Crystal record: YInSc2Te2 (P4mm)

This crystal was built from YScTe (P4/nmm) by replacing 50% of the Y by In in an ordered pattern.

The geometry is from r2SCAN (our DFT code, 500 eV cutoff) under symmetry constraints. Values from the hybrid HSE06 (our DFT code), PBEsol (our DFT code) and the hybrid HISS+SOC (our DFT code) follow a separate relaxation.

Computing times, on virtual CPUs of a shared AMD EPYC server
Method | k-points | One run
r2SCAN (our DFT code) | 8×8×4 | 62 s on 1 CPU
r2SCAN (VASP) | 8×8×4 | not given
PBEsol (our DFT code) | 8×8×4 | 40 s on 1 CPU
r2SCAN+rVV10 (VASP) | 8×8×4 | not given
HSE06 (our DFT code) | 7×7×3 | 1.7 min on 2 CPUs
HISS+SOC (our DFT code) | 7×7×3 | 2.7 min on 12 CPUs
One run is the wall time to compute the 6-atom cell from scratch, at fixed geometry with those k-points, plus any analysis of its bands, orbitals and charges, which differs between methods.

HSE06 tends to make a metal's bands too wide and its moments too large, so a GGA is often nearer to measurement. HISS+SOC tends to make a metal's bands too wide and its moments too large, so a GGA is often nearer to measurement. HISS is a doubly range-separated hybrid on PBE, with exact exchange only at middle range. The density of states is a broadened average over interpolated bands, and can be 20% or more from the value at the Fermi level itself.

The crystal is tetragonal (P4mm). Its primitive cell in POSCAR format:
YInSc2Te2
1.0
-4.4311 0 0
0 -4.4311 0
0 0 8.1094
Sc In Y Te
2 1 1 2
Direct
0 0 0.0056
0.5 0.5 0.0056
0.5 0 0.3373
0 0.5 0.6403
0.5 0 0.7652
0 0.5 0.246

Method | Formation energy (eV/atom) | Volume per atom (Å³) | Density of states at E_F (states/eV per atom) | Highest phonon at Γ (cm⁻¹)
r2SCAN | −0.698 | 26.54 | 0.94 | 260
HSE06 | −0.687 | 26.48 | 0.65 | 271
PBEsol | −0.653 | 25.47 | 1.01 | 264
HISS+SOC | n/a | 26.47 | 0.58 | n/a

It has no band gap in r2SCAN. It has none in HSE06 or HISS+SOC either. OFR2 in the program VASP has no result, as it failed a test of convergence.

At 0 K, r2SCAN finds no imaginary vibration at the zone centre, though PBEsol finds it unstable against strain.